Relaxed structures: MgRuCo2C

In MgRuCo2C, a fraction x of the Mg atoms was replaced by In. Every composition used one cell of 15 atoms with 3 of these sites, and the atoms and the lattice relaxed.

InRuCo2C (Cmmm), spin-polarized, relaxed in PBEsol:
{"group": "Cmmm", "cell": {"a": 5.414, "b": 5.415, "c": 4.0}, "sites": [["C", "2c", 0, 0.5, 0.5], ["Co", "4f", 0.25, 0.25, 0.5], ["In", "2a", 0, 0, 0], ["Ru", "2b", 0, 0.5, 0]]}
